Relaxed structures from a DFT study of interstitial Mo in As2Se3 (P21/c)

They can include metastable forms and reference structures, such as a clean host or a free molecule. Learned potentials proposed many of the starting structures, and made any amorphous part.

A periodic cell (As48MoSe72, charge +1, net moment 1 μB), relaxed in r2SCAN+rVV10:
121
Lattice="0.1042 9.9959 12.0943 -0.1042 9.9959 -12.0943 -12.9675 9.9959 -0.0064" pbc="T T T"
Se -12.789 19.14 -10.778
Se -2.55 12.043 -10.612
Se -6.503 15.857 -10.255
As -11.227 18.018 -9.148
As -3.943 13.038 -8.859
Se -4.574 10.936 -7.853
Se -0.161 10.902 -7.915
Se -8.476 16.976 -7.53
Se -12.761 17.062 -7.542
Se -6.714 13.836 -7.239
Se -2.321 13.786 -7.214
As -1.687 11.72 -6.187
As -10.339 21.714 -6.184
As -6.069 11.804 -6.143
As -2.684 8.201 -5.904
As -11.356 18.228 -5.882
As -7.048 18.201 -5.918
Se -2.077 6.117 -4.905
Se -10.72 16.141 -4.894
Se -6.425 16.139 -4.87
Se -2.094 16.191 -4.784
Se -0.275 12.902 -4.579
Se -8.959 12.988 -4.583
Se -4.615 12.995 -4.572
Se -8.944 22.938 -4.585
Se -4.347 19.078 -4.285
Se -4.23 9.038 -4.201
Se -12.892 19.004 -4.18
Se -8.556 19.036 -4.187
As -4.825 6.916 -3.219
As -0.51 6.87 -3.208
As -9.145 16.903 -3.21
As -4.841 16.969 -3.229
As -0.558 17.025 -3.092
As -1.688 11.862 -2.876
As -10.301 21.852 -2.868
As -6.036 21.975 -2.869
As -10.347 11.965 -2.85
As -6.01 11.981 -2.844
Se -2.296 4.082 -1.851
Se -10.943 14.086 -1.875
Se -2.169 13.971 -1.799
Se -6.575 14.094 -1.831
Se -11.014 23.903 -1.838
Se -2.115 18.184 -1.569
Se -1.941 7.847 -1.481
Se -6.24 7.927 -1.486
Se -10.565 17.905 -1.477
Se -6.275 17.917 -1.467
Se -0.113 10.885 -1.312
Se -0.106 1.205 -1.164
Se -4.439 11.147 -1.2
Se -8.753 11.199 -1.192
Se -8.706 21.12 -1.199
Se -4.467 21.211 -1.195
As -12.486 22.882 -0.153
As -3.831 3.269 -0.131
As -8.112 13.247 -0.13
As -3.735 13.159 -0.108
As -12.437 13.273 -0.129
As -8.138 23.186 -0.136
As -9.111 26.791 0.038
As -4.86 6.684 0.122
As -0.522 6.665 0.129
As -9.184 16.683 0.135
As -4.877 16.66 0.081
As -0.007 15.896 0.169
Mo -1.548 17.795 0.804
Se -4.09 18.814 1.069
Se -4.209 8.733 1.172
Se -8.547 8.797 1.196
Se -12.869 18.729 1.174
Se -8.545 18.748 1.176
Se -2.407 11.843 1.479
Se -6.728 11.999 1.46
Se -10.983 12.118 1.46
Se -11.003 21.796 1.479
Se -6.717 21.991 1.468
Se -10.865 25.95 1.717
Se -1.606 15.528 1.828
Se -2.032 5.833 1.856
Se -10.682 15.859 1.874
Se -6.287 15.9 1.869
As -2.617 7.958 2.833
As -6.962 18.016 2.838
As -6.94 7.977 2.852
As -11.297 17.977 2.853
As -2.692 18.471 2.98
As -3.781 12.916 3.195
As -12.444 13.039 3.199
As -8.122 13.006 3.198
As -12.453 22.827 3.167
As -8.149 22.986 3.187
Se -4.42 10.83 4.21
Se -8.711 10.886 4.187
Se -8.709 20.877 4.208
Se -0.075 10.759 4.256
Se -3.863 16.978 4.469
Se -4.008 6.945 4.575
Se -12.696 16.958 4.592
Se -8.324 17.005 4.566
Se -2.195 13.702 4.845
Se -6.521 13.778 4.845
Se -10.923 23.73 4.817
Se -10.869 13.786 4.879
As -5.913 11.73 5.923
As -10.233 21.721 5.925
As -1.588 11.665 5.95
As -2.643 8.206 6.169
As -11.301 18.203 6.181
As -6.906 18.216 6.164
Se -6.296 16.146 7.202
Se -10.663 16.155 7.245
Se -0.205 12.937 7.525
Se -4.502 12.966 7.505
Se -12.775 19.087 7.922
Se -8.425 19.063 7.871
As -9.036 16.939 8.838
As -1.605 11.949 9.273
Se -6.549 14.085 10.232
Se -10.415 17.99 10.576

A periodic cell (As24MoSe36, charge +1, net moment 1 μB), relaxed in r2SCAN+rVV10:
61
Lattice="0 9.9959 0 0.1042 0 12.0943 12.9675 0 0.0064" pbc="T T T"
As 8.111 6.502 0.134
As 3.828 6.67 0.13
As 12.347 6.766 0.14
Se 8.605 8.809 0.944
Se 0.083 8.802 1.162
Se 4.591 8.818 1.285
Se 6.43 2.13 1.4
Se 10.577 2.083 1.424
Se 1.957 1.984 1.466
Se 10.682 6.084 1.817
Se 6.671 5.793 1.909
Se 2.325 5.941 1.863
As 1.641 8.056 2.845
As 10.151 8.203 2.848
As 6.144 7.949 2.946
As 4.788 2.916 3.181
As 0.567 3.028 3.184
As 9.199 3.073 3.178
Se 4.276 0.78 4.153
Se 8.626 0.941 4.159
Se 12.913 0.918 4.182
Se 0.239 7.024 4.543
Se 4.655 6.997 4.605
Se 8.907 7.091 4.6
Se 2.183 3.764 4.839
Se 6.324 3.778 4.833
Se 10.787 3.856 4.835
As 7.053 1.734 5.842
As 2.762 1.671 5.863
As 11.413 1.805 5.888
As 1.675 8.188 6.168
As 6.04 8.247 6.204
As 10.326 8.319 6.197
Se 2.301 6.14 7.227
Se 6.764 6.21 7.232
Se 10.921 6.231 7.222
Se 8.433 2.978 7.449
Se 4.186 2.896 7.459
Se 12.848 2.971 7.514
Se 4.47 9.026 7.896
Se 0.179 9.069 7.88
Se 8.809 9.187 7.912
As 3.891 6.904 8.89
As 12.53 6.96 8.885
As 8.303 7.054 8.891
As 6.947 2.019 9.107
As 2.941 1.783 9.209
As 11.447 1.933 9.208
Se 2.408 3.899 10.244
Se 10.754 4.039 10.201
Se 6.422 4.167 10.159
Se 2.514 7.897 10.645
Se 11.132 8.003 10.597
Se 6.662 7.835 10.669
Se 8.501 1.159 10.77
Se 13.004 1.192 10.894
Se 4.485 1.175 11.119
As 0.743 3.223 11.923
As 9.258 3.308 11.939
As 4.988 3.472 11.945
Mo 6.596 9.988 12.073

A periodic cell (As24MoSe36), relaxed in r2SCAN+rVV10:
61
Lattice="0 9.9959 0 0.1042 0 12.0943 12.9675 0 0.0064" pbc="T T T"
As 4.284 5.964 0.145
As 12.386 6.753 0.069
As 8.119 6.852 0.065
Mo 2.714 7.728 0.752
Se 0.224 8.877 1.067
Se 8.727 8.88 1.164
Se 4.372 9.225 1.397
Se 1.82 1.948 1.493
Se 6.317 2.073 1.483
Se 10.522 2.112 1.466
Se 2.694 5.473 1.822
Se 10.909 5.99 1.816
Se 6.434 6.067 1.765
As 10.307 8.093 2.842
As 6.119 8.136 2.902
As 1.632 8.454 2.958
As 0.467 3.034 3.214
As 4.798 2.977 3.175
As 9.102 3.109 3.185
Se 4.241 0.874 4.25
Se 8.552 0.986 4.192
Se 12.767 0.958 4.253
Se 0.38 6.953 4.421
Se 4.633 7.088 4.515
Se 8.919 7.063 4.53
Se 10.662 3.917 4.848
Se 2.074 3.776 4.865
Se 6.312 3.85 4.852
As 2.703 1.724 5.929
As 7.01 1.81 5.899
As 11.28 1.87 5.933
As 1.664 8.163 6.134
As 10.366 8.233 6.159
As 5.974 8.26 6.2
Se 2.308 6.142 7.244
Se 6.642 6.205 7.222
Se 10.932 6.169 7.207
Se 4.099 2.939 7.528
Se 8.398 3.031 7.504
Se 12.757 3.03 7.518
Se 13.026 9.091 7.754
Se 4.417 9.086 7.863
Se 8.841 9.109 7.862
As 8.246 6.982 8.848
As 12.528 6.994 8.844
As 3.782 7.028 8.971
As 2.718 1.865 9.233
As 7.029 1.922 9.199
As 11.33 2.026 9.219
Se 6.342 3.996 10.208
Se 10.761 4.136 10.241
Se 2.241 3.991 10.29
Se 2.221 8.161 10.477
Se 6.815 8.013 10.564
Se 11.103 7.986 10.564
Se 4.315 0.959 10.799
Se 8.614 1.234 10.897
Se 12.863 1.242 10.902
As 4.875 3.019 11.907
As 9.216 3.301 11.937
As 0.639 3.265 11.969

A periodic cell (As24MoSe36, charge +4, net moment 2 μB), relaxed in HSE06:
61
Lattice="0 9.9959 0 0.1042 0 12.0943 12.9675 0 0.0064" pbc="T T T"
As 8.129 6.782 0.145
As 12.508 6.772 0.11
As 3.725 6.837 0.18
Se 8.812 8.81 1.184
Se 0.244 8.809 1.296
Se 3.978 8.989 1.281
Se 6.198 1.981 1.429
Se 10.597 1.952 1.449
Se 2.041 2.101 1.415
Se 11.021 5.969 1.832
Se 6.495 6.057 1.826
Se 2.344 5.813 1.861
As 10.322 8.029 2.857
As 1.755 7.835 2.993
As 0.339 2.905 3.243
As 4.877 3.023 3.198
As 9.231 2.959 3.167
As 6.65 7.901 3.273
Se 12.913 0.758 4.213
Se 4.271 0.933 4.195
Se 8.647 0.896 4.23
Se 8.823 6.938 4.492
Se 4.891 7.061 4.648
Se 0.313 6.942 4.666
Se 10.919 3.698 4.762
Se 1.933 3.772 4.803
Se 6.469 3.791 4.831
As 2.697 1.755 5.828
As 11.402 1.648 5.893
As 7.108 1.766 5.896
As 1.7 8.244 6.206
As 10.237 8.231 6.224
As 6.064 8.376 6.338
Se 10.837 6.149 7.213
Se 2.494 6.223 7.2
Se 4.084 3.023 7.395
Se 6.534 6.265 7.352
Se 8.514 2.936 7.517
Se 12.779 2.93 7.468
Se 0.086 9.002 7.834
Se 4.442 9.214 7.902
Se 8.797 9.043 7.952
As 12.477 6.891 8.828
As 4.044 7.05 8.822
As 2.588 2.149 9.043
As 8.195 6.947 8.97
As 7.161 1.901 9.224
As 11.453 1.9 9.181
Se 6.424 3.957 10.243
Se 2.116 4.184 10.205
Se 11.017 3.952 10.286
Se 2.311 7.859 10.591
Se 11.199 7.931 10.623
Se 4.158 1.199 10.705
Se 6.852 8.003 10.681
Se 8.73 1.161 10.881
Se 0.148 1.192 10.974
As 9.369 3.185 11.934
As 0.656 3.325 11.926
As 4.923 3.181 11.951
Mo 2.313 9.969 12.071

A periodic cell (As24MoSe36, charge +3, net moment 3 μB), relaxed in HSE06:
61
Lattice="0 9.9959 0 0.1042 0 12.0943 12.9675 0 0.0064" pbc="T T T"
As 12.506 6.747 0.14
As 8.11 6.811 0.138
As 3.795 6.792 0.198
Se 8.775 8.843 1.174
Se 4.191 8.913 1.168
Se 0.255 8.781 1.306
Se 2.049 2.096 1.41
Se 6.235 2.055 1.45
Se 10.57 2.005 1.455
Se 6.497 6.045 1.827
Se 10.976 5.992 1.848
Se 2.341 5.825 1.874
As 10.287 8.066 2.852
As 1.818 7.873 2.98
As 0.387 2.899 3.229
As 9.226 3.021 3.186
As 4.871 3.055 3.202
As 6.504 7.955 3.194
Se 12.907 0.763 4.205
Se 4.284 0.95 4.177
Se 8.627 0.947 4.22
Se 8.776 7.023 4.485
Se 0.31 6.944 4.612
Se 4.854 7.068 4.664
Se 1.958 3.744 4.821
Se 10.925 3.72 4.781
Se 6.441 3.819 4.857
As 2.718 1.719 5.837
As 11.41 1.664 5.894
As 7.094 1.789 5.902
As 1.663 8.216 6.185
As 10.255 8.224 6.223
As 6.058 8.37 6.344
Se 10.823 6.135 7.216
Se 2.458 6.21 7.202
Se 6.598 6.268 7.323
Se 4.088 2.979 7.424
Se 12.811 2.893 7.483
Se 8.507 2.957 7.517
Se 13.03 8.974 7.841
Se 4.426 9.186 7.915
Se 8.828 9.053 7.957
As 12.465 6.865 8.834
As 3.99 7.034 8.845
As 8.214 6.959 8.973
As 2.64 2.049 9.09
As 7.15 1.922 9.219
As 11.477 1.872 9.202
Se 6.405 3.98 10.226
Se 2.12 4.118 10.174
Se 11.003 3.952 10.262
Se 2.333 7.799 10.608
Se 11.206 7.913 10.637
Se 4.228 1.161 10.745
Se 6.838 8.014 10.656
Se 8.707 1.189 10.889
Se 13.014 1.164 11.056
As 4.927 3.186 11.949
As 9.354 3.224 11.918
As 0.669 3.307 11.917
Mo 2.307 9.958 12.035

A periodic cell (As24MoSe36, charge +2, net moment 2 μB), relaxed in HSE06:
61
Lattice="0 9.9959 0 0.1042 0 12.0943 12.9675 0 0.0064" pbc="T T T"
Mo 2.165 9.991 0.004
As 12.457 6.75 0.149
As 3.757 6.648 0.153
As 8.013 6.785 0.173
Se 4.349 8.819 0.989
Se 8.668 8.815 1.209
Se 0.247 8.807 1.282
Se 2.083 2.122 1.442
Se 10.584 2.014 1.496
Se 6.227 2.05 1.452
Se 6.351 6.069 1.824
Se 2.327 5.858 1.919
Se 10.961 6.027 1.877
As 5.872 8.141 2.9
As 10.24 8.096 2.875
As 1.787 7.946 2.971
As 0.456 2.92 3.212
As 9.224 3.045 3.219
As 4.884 3.061 3.209
Se 12.924 0.805 4.197
Se 4.288 0.957 4.189
Se 8.617 0.95 4.209
Se 0.332 7.015 4.635
Se 4.582 7.093 4.626
Se 8.881 7.059 4.58
Se 2.004 3.762 4.841
Se 6.458 3.825 4.857
Se 10.849 3.75 4.86
As 2.727 1.737 5.862
As 11.409 1.673 5.885
As 7.101 1.785 5.901
As 1.704 8.248 6.239
As 10.297 8.207 6.207
As 5.989 8.316 6.226
Se 6.554 6.24 7.249
Se 2.424 6.224 7.263
Se 10.938 6.168 7.253
Se 8.516 2.933 7.529
Se 12.817 2.896 7.485
Se 4.098 2.97 7.466
Se 0.144 9.031 7.912
Se 8.782 9.041 7.901
Se 4.471 9.178 7.915
As 8.175 6.947 8.894
As 12.513 6.929 8.902
As 3.972 7.064 8.893
As 2.644 2.038 9.132
As 11.526 1.85 9.212
As 7.156 1.896 9.233
Se 6.431 3.962 10.233
Se 2.105 4.125 10.186
Se 11.047 3.921 10.288
Se 6.811 7.978 10.614
Se 2.349 7.859 10.665
Se 11.171 7.942 10.657
Se 4.185 1.18 10.821
Se 8.727 1.18 10.901
Se 13.049 1.168 11.121
As 9.382 3.209 11.939
As 4.936 3.239 11.962
As 0.678 3.336 11.955

A periodic cell (As24MoSe36, charge +1, net moment 1 μB), relaxed in HSE06:
61
Lattice="0 9.9959 0 0.1042 0 12.0943 12.9675 0 0.0064" pbc="T T T"
As 3.867 6.806 0.006
As 12.243 6.281 0.097
As 8.025 6.79 0.154
Se 8.698 8.823 1.202
Se 0.53 9.007 1.208
Se 1.921 2.109 1.421
Se 6.269 2.068 1.449
Se 4.116 8.763 1.371
Se 10.588 2.067 1.472
Se 2.442 5.571 1.659
Se 6.48 5.981 1.85
Se 10.92 5.959 2.06
Mo 0.549 6.798 2.252
As 5.957 8.047 2.92
As 10.213 8.172 2.925
As 2.058 8.729 2.903
As 0.524 3.039 3.163
As 4.9 3.048 3.196
As 9.172 3.067 3.178
Se 4.385 0.946 4.219
Se 12.822 0.947 4.151
Se 8.577 0.97 4.182
Se 4.64 7.046 4.643
Se 8.851 7.138 4.62
Se 12.966 6.847 4.677
Se 2.099 3.752 4.831
Se 6.449 3.837 4.866
Se 10.707 3.817 4.872
As 2.762 1.718 5.867
As 7.085 1.798 5.915
As 11.361 1.766 5.889
As 1.534 8.141 6.096
As 10.297 8.22 6.287
As 6.019 8.27 6.253
Se 2.267 6.141 7.161
Se 6.683 6.216 7.271
Se 10.764 6.166 7.395
Se 4.113 2.913 7.495
Se 12.796 2.88 7.498
Se 8.487 2.973 7.528
Se 0.09 8.98 7.885
Se 4.413 9.041 7.878
Se 8.766 9.113 7.945
As 3.837 6.911 8.805
As 12.481 6.9 8.939
As 8.214 7.007 8.95
As 11.416 1.831 9.193
As 2.758 1.909 9.24
As 7.096 1.96 9.238
Se 2.152 4.021 10.192
Se 10.862 3.951 10.177
Se 6.495 4.055 10.232
Se 2.457 7.873 10.577
Se 6.76 7.995 10.663
Se 11.315 7.969 10.796
Se 12.988 1.115 10.86
Se 4.333 1.174 10.916
Se 8.642 1.194 10.917
As 0.601 3.191 11.866
As 4.97 3.231 11.926
As 9.334 3.234 11.911

A periodic cell (As24MoSe36), relaxed in HSE06:
61
Lattice="0 9.9959 0 0.1042 0 12.0943 12.9675 0 0.0064" pbc="T T T"
As 8.077 6.773 0.074
As 3.766 6.854 0.079
As 12.918 5.981 0.152
Mo 11.34 7.73 0.747
Se 8.882 8.871 1.051
Se 4.397 8.864 1.163
Se 0.023 9.216 1.424
Se 10.446 1.958 1.5
Se 1.976 2.077 1.49
Se 6.179 2.133 1.462
Se 2.053 6.108 1.737
Se 11.366 5.487 1.833
Se 6.583 6.026 1.805
As 5.976 8.104 2.83
As 1.764 8.165 2.887
As 10.278 8.446 2.942
As 0.48 2.983 3.181
As 9.127 3.034 3.23
As 4.784 3.117 3.186
Se 4.234 1.014 4.193
Se 12.897 0.9 4.261
Se 8.457 0.974 4.254
Se 9.046 6.969 4.419
Se 0.316 7.124 4.516
Se 4.611 7.086 4.527
Se 1.997 3.836 4.845
Se 6.344 3.906 4.84
Se 10.725 3.775 4.873
As 11.357 1.735 5.926
As 2.696 1.817 5.892
As 6.966 1.876 5.921
As 10.306 8.175 6.126
As 6.046 8.227 6.153
As 1.649 8.258 6.206
Se 2.315 6.211 7.217
Se 6.604 6.176 7.204
Se 10.942 6.174 7.246
Se 12.736 2.915 7.54
Se 4.061 3.01 7.514
Se 8.413 3.016 7.517
Se 8.712 9.051 7.747
Se 4.524 9.072 7.848
Se 0.086 9.057 7.859
As 3.916 6.974 8.836
As 8.195 6.982 8.834
As 12.416 7.019 8.969
As 2.715 1.925 9.218
As 7.022 2.036 9.237
As 11.386 1.857 9.258
Se 2.005 3.976 10.223
Se 6.44 4.13 10.246
Se 10.917 3.967 10.314
Se 2.513 7.994 10.549
Se 10.863 8.133 10.469
Se 6.794 7.956 10.565
Se 12.973 0.945 10.815
Se 4.301 1.228 10.894
Se 8.559 1.245 10.899
As 0.552 2.996 11.91
As 4.897 3.289 11.918
As 9.295 3.255 11.962

A periodic cell (As24MoSe36, charge -1, net moment 1 μB), relaxed in HSE06:
61
Lattice="0 9.9959 0 0.1042 0 12.0943 12.9675 0 0.0064" pbc="T T T"
As 3.977 6.317 0.194
As 8.294 6.753 0.176
Mo 1.659 7.402 0.604
Se 4.503 8.493 1.086
Se 8.922 8.822 1.165
Se 0.191 9.236 1.305
Se 6.18 1.997 1.494
Se 1.881 2.102 1.495
Se 10.519 2.088 1.495
Se 2.508 5.493 1.84
Se 11.06 5.939 1.812
Se 6.899 5.93 1.971
As 6.097 8.014 2.845
As 10.507 8.066 2.811
As 1.697 8.498 2.921
As 4.817 3.024 3.221
As 0.504 3.095 3.229
As 9.104 3.083 3.2
Se 4.244 0.93 4.222
Se 8.547 0.968 4.19
Se 12.808 1.02 4.253
Se 0.388 7.097 4.457
Se 9.03 7.096 4.49
Se 4.681 7.045 4.563
Se 2.074 3.805 4.912
Se 6.369 3.816 4.887
Se 10.629 3.9 4.87
As 2.706 1.74 5.913
As 7.029 1.765 5.899
As 11.293 1.86 5.918
As 1.667 8.265 6.127
As 6.008 8.205 6.247
As 10.393 8.23 6.175
Se 11.038 6.202 7.213
Se 6.61 6.18 7.322
Se 2.335 6.277 7.253
Se 8.39 2.933 7.548
Se 4.066 2.906 7.558
Se 12.704 2.98 7.551
Se 13.019 9.146 7.731
Se 8.846 9.024 7.883
Se 4.474 9.127 7.885
As 12.612 7.072 8.849
As 8.286 6.922 8.893
As 3.654 7.193 9.073
As 11.331 1.891 9.228
As 2.673 1.866 9.262
As 7.016 1.893 9.257
Se 2.099 3.987 10.234
Se 10.707 3.98 10.212
Se 6.409 3.981 10.254
Se 2.064 8.443 10.396
Se 11.265 7.942 10.649
Se 6.928 7.865 10.66
Se 4.22 1.09 10.942
Se 8.575 1.145 10.934
Se 12.871 1.154 10.912
As 4.891 3.146 11.947
As 0.57 3.217 11.942
As 9.214 3.209 11.94
As 12.559 6.337 11.978

A periodic cell (As24MoSe36, charge -2, net moment 2 μB), relaxed in HSE06:
61
Lattice="0 9.9959 0 0.1042 0 12.0943 12.9675 0 0.0064" pbc="T T T"
As 3.863 6.185 0.142
As 8.318 6.752 0.174
Mo 1.695 7.515 0.633
Se 4.449 8.391 0.974
Se 8.944 8.82 1.16
Se 12.885 9.229 1.333
Se 1.956 2.015 1.518
Se 6.186 1.97 1.506
Se 10.519 2.095 1.503
Se 11.098 5.944 1.803
Se 6.894 5.916 1.943
Se 2.526 5.569 1.967
As 6.024 7.987 2.779
As 10.565 8.074 2.793
As 1.502 8.592 2.911
As 4.81 3.01 3.219
As 0.593 3.092 3.207
As 9.111 3.098 3.208
Se 4.251 0.918 4.239
Se 8.559 0.986 4.208
Se 12.829 1.057 4.293
Se 4.644 7.05 4.541
Se 0.355 7.075 4.459
Se 8.976 7.08 4.492
Se 2.136 3.798 4.914
Se 6.362 3.813 4.886
Se 10.632 3.939 4.865
As 2.72 1.73 5.937
As 7.028 1.77 5.91
As 11.317 1.915 5.935
As 10.357 8.199 6.131
As 1.642 8.271 6.1
As 6.018 8.199 6.204
Se 11.028 6.2 7.214
Se 2.356 6.298 7.232
Se 6.592 6.188 7.322
Se 4.078 2.902 7.581
Se 8.379 2.946 7.561
Se 12.732 3.026 7.571
Se 12.996 9.155 7.707
Se 4.5 9.16 7.838
Se 8.843 9.023 7.868
As 12.627 7.076 8.829
As 8.291 6.925 8.876
As 3.654 7.252 9.057
As 11.37 1.909 9.24
As 2.688 1.847 9.282
As 7.009 1.9 9.27
Se 10.716 3.987 10.231
Se 2.133 3.973 10.264
Se 6.396 3.982 10.278
Se 2.073 8.506 10.351
Se 6.945 7.858 10.656
Se 11.306 7.871 10.665
Se 4.241 1.046 10.944
Se 8.575 1.147 10.937
Se 12.88 1.153 10.928
As 9.216 3.211 11.946
As 4.88 3.111 11.964
As 0.643 3.191 11.999
As 12.665 6.306 12.005

A periodic cell (As24MoSe36, charge -3, net moment 1 μB), relaxed in HSE06:
61
Lattice="0 9.9959 0 0.1042 0 12.0943 12.9675 0 0.0064" pbc="T T T"
As 8.436 6.731 0.192
Mo 1.558 7.532 0.592
Se 4.338 8.292 0.897
Se 9.049 8.784 1.209
Se 12.809 9.204 1.407
Se 1.999 1.921 1.55
Se 6.258 1.983 1.537
Se 10.543 2.135 1.485
Se 2.367 5.485 1.816
Se 6.892 5.845 1.832
Se 11.124 5.884 1.817
As 6.015 7.918 2.604
As 10.819 8.008 2.696
As 1.535 8.506 2.88
As 4.867 3.014 3.231
As 0.664 3.05 3.229
As 9.137 3.108 3.207
Se 4.322 0.903 4.22
Se 8.614 0.997 4.224
Se 12.869 1.047 4.358
Se 4.803 6.953 4.454
Se 0.378 7.05 4.487
Se 10.714 3.969 4.805
Se 8.423 7.134 4.756
Se 2.196 3.807 4.938
Se 6.392 3.84 4.919
As 2.808 1.72 5.93
As 7.063 1.784 5.917
As 11.342 1.972 5.964
As 6.446 7.96 5.959
As 10.117 8.222 6.11
As 1.623 8.319 6.114
Se 10.905 6.242 7.183
Se 2.356 6.421 7.335
Se 4.183 2.858 7.572
Se 8.421 2.965 7.551
Se 12.753 3.079 7.599
Se 6.222 6.261 7.6
Se 12.876 9.212 7.621
Se 8.72 9.017 7.944
Se 4.256 9.47 7.932
As 12.524 7.14 8.776
As 8.172 6.889 8.911
As 3.551 7.566 9.148
As 2.98 1.477 9.206
As 7.034 1.914 9.256
As 11.381 1.978 9.273
Se 10.603 4.046 10.198
Se 2.393 3.83 10.286
Se 6.43 3.994 10.287
Se 1.805 8.643 10.416
Se 11.214 7.871 10.642
Se 6.982 7.828 10.763
Se 8.579 1.139 10.946
Se 4.556 0.984 10.952
Se 12.861 1.283 10.985
As 9.185 3.215 11.947
As 12.682 6.274 11.892
As 4.894 3.105 11.974
As 0.863 3.283 12.005
As 3.781 6.139 12.06

A periodic cell (As24MoSe36, charge -4), relaxed in HSE06:
61
Lattice="0 9.9959 0 0.1042 0 12.0943 12.9675 0 0.0064" pbc="T T T"
As 3.865 6.504 0.007
As 8.074 6.664 0.079
As 12.329 6.733 0.1
As 4.396 3.241 0.17
As 0.945 3.667 0.151
Se 4.603 8.575 1.041
Se 8.648 8.761 1.102
Se 12.856 8.856 1.087
Se 6.366 2.096 1.157
Se 10.536 2.121 1.52
Se 2.288 0.868 1.695
Se 2.35 5.738 1.714
Se 6.624 5.764 1.808
Se 10.835 5.927 1.846
Mo 2.62 3.146 2.087
As 1.569 8.588 2.732
As 6.023 7.867 2.801
As 10.231 8.053 2.786
As 4.892 2.491 2.981
As 9.014 2.973 3.201
As 0.431 3.443 3.477
Se 8.456 0.871 4.202
Se 12.86 1.232 4.351
Se 2.546 3.813 4.537
Se 4.543 6.926 4.488
Se 8.879 7.067 4.549
Se 0.207 7.53 4.512
Se 6.147 3.697 4.66
Se 4.216 0.416 4.755
Se 10.41 3.867 4.939
As 6.904 1.745 5.886
As 2.811 1.726 6.011
As 11.316 1.923 6.042
As 5.885 8.181 6.126
As 10.173 8.332 6.207
As 1.671 8.387 6.23
Se 6.466 6.077 7.133
Se 2.143 6.218 7.152
Se 10.977 6.278 7.164
Se 8.374 3.024 7.342
Se 4.216 3.026 7.515
Se 12.769 3.161 7.565
Se 8.576 8.964 7.839
Se 4.385 8.935 7.875
Se 0.116 9.166 7.953
As 8.052 6.646 8.839
As 3.8 6.791 8.823
As 12.474 7.036 8.88
As 7.054 2.313 9.249
As 2.755 2.131 9.258
As 11.663 2.142 9.5
Se 2.313 4.299 10.211
Se 6.803 4.457 10.176
Se 10.866 4.221 10.367
Se 6.766 7.807 10.55
Se 2.542 7.823 10.614
Se 11.028 7.966 10.59
Se 8.74 1.326 10.738
Se 4.279 1.276 10.846
Se 0.324 1.553 11.143
As 9.246 3.302 11.938

A periodic cell (As24MoSe36, charge +6), relaxed in HSE06:
61
Lattice="0 9.9959 0 0.1042 0 12.0943 12.9675 0 0.0064" pbc="T T T"
As 8.212 6.756 0.136
As 12.56 6.882 0.11
As 3.625 7.26 0.208
Mo 2.306 9.982 0.166
Se 8.852 8.803 1.185
Se 2.002 2.072 1.266
Se 6.158 1.888 1.42
Se 0.243 8.898 1.37
Se 10.559 1.948 1.452
Se 3.992 9.327 1.611
Se 2.364 5.943 1.775
Se 6.55 6.021 1.768
Se 11.115 5.974 1.82
As 10.366 8.014 2.852
As 1.74 7.848 3.074
As 4.826 2.961 3.183
As 9.225 2.969 3.163
As 6.742 7.836 3.229
As 0.134 2.963 3.374
Se 4.239 0.887 4.226
Se 8.681 0.926 4.249
Se 12.839 0.75 4.263
Se 8.893 6.865 4.488
Se 4.913 7.058 4.553
Se 11.054 3.693 4.721
Se 0.334 6.899 4.717
Se 1.894 3.771 4.79
Se 6.392 3.761 4.817
As 2.572 1.721 5.81
As 7.105 1.766 5.898
As 11.377 1.622 5.981
As 1.788 8.19 6.226
As 10.247 8.191 6.217
As 6.085 8.385 6.222
Se 2.58 6.149 7.196
Se 10.904 6.133 7.222
Se 3.999 2.912 7.405
Se 6.4 6.261 7.382
Se 12.801 2.887 7.507
Se 8.475 2.988 7.502
Se 4.503 9.189 7.825
Se 0.193 8.988 7.86
Se 8.764 9.001 7.916
As 4.288 6.955 8.671
As 12.51 6.898 8.848
As 2.479 2.058 9.043
As 8.199 6.93 8.972
As 11.435 1.829 9.198
As 7.158 1.889 9.206
Se 2.076 4.137 10.143
Se 6.386 3.919 10.259
Se 11.102 3.915 10.32
Se 11.207 7.963 10.609
Se 2.232 8.168 10.586
Se 4.144 1.087 10.676
Se 6.911 7.986 10.689
Se 8.744 1.173 10.861
Se 13.034 1.162 10.991
As 0.481 3.391 11.777
As 4.874 3.066 11.917
As 9.357 3.19 11.93

A periodic cell (As24MoSe36, charge +5, net moment 1 μB), relaxed in HSE06:
61
Lattice="0 9.9959 0 0.1042 0 12.0943 12.9675 0 0.0064" pbc="T T T"
As 8.195 6.758 0.149
As 12.533 6.838 0.115
Mo 2.26 9.937 0.113
As 3.582 7.267 0.197
Se 8.835 8.81 1.188
Se 0.202 8.879 1.347
Se 6.109 1.927 1.414
Se 1.971 2.114 1.387
Se 10.577 1.948 1.457
Se 4.01 9.336 1.532
Se 2.348 5.974 1.806
Se 6.546 6.027 1.795
Se 11.072 5.98 1.839
As 10.344 8.028 2.862
As 1.7 7.896 3.075
As 4.816 3 3.202
As 9.226 2.964 3.175
As 6.723 7.859 3.244
As 0.228 2.934 3.273
Se 12.872 0.765 4.23
Se 4.236 0.916 4.226
Se 8.648 0.909 4.247
Se 8.865 6.887 4.501
Se 4.901 7.073 4.571
Se 0.296 6.926 4.715
Se 10.951 3.693 4.759
Se 1.901 3.776 4.777
Se 6.411 3.764 4.83
As 2.596 1.751 5.825
As 11.377 1.636 5.931
As 7.093 1.757 5.906
As 1.741 8.208 6.233
As 10.225 8.21 6.229
As 6.073 8.394 6.25
Se 10.857 6.137 7.223
Se 2.564 6.173 7.187
Se 4.019 2.962 7.409
Se 6.391 6.272 7.388
Se 8.469 2.948 7.524
Se 12.776 2.907 7.491
Se 4.482 9.211 7.842
Se 0.166 8.977 7.894
Se 8.744 9.003 7.937
As 4.231 6.991 8.699
As 12.469 6.872 8.853
As 8.173 6.923 8.981
As 2.504 2.119 9.057
As 7.127 1.89 9.227
As 11.458 1.852 9.205
Se 2.097 4.186 10.179
Se 6.38 3.939 10.256
Se 11.051 3.916 10.308
Se 2.215 8.103 10.525
Se 11.185 7.945 10.621
Se 4.109 1.154 10.704
Se 6.881 7.976 10.703
Se 8.711 1.16 10.877
Se 0.132 1.191 11.008
As 4.844 3.155 11.933
As 9.36 3.177 11.934
As 0.59 3.374 11.877
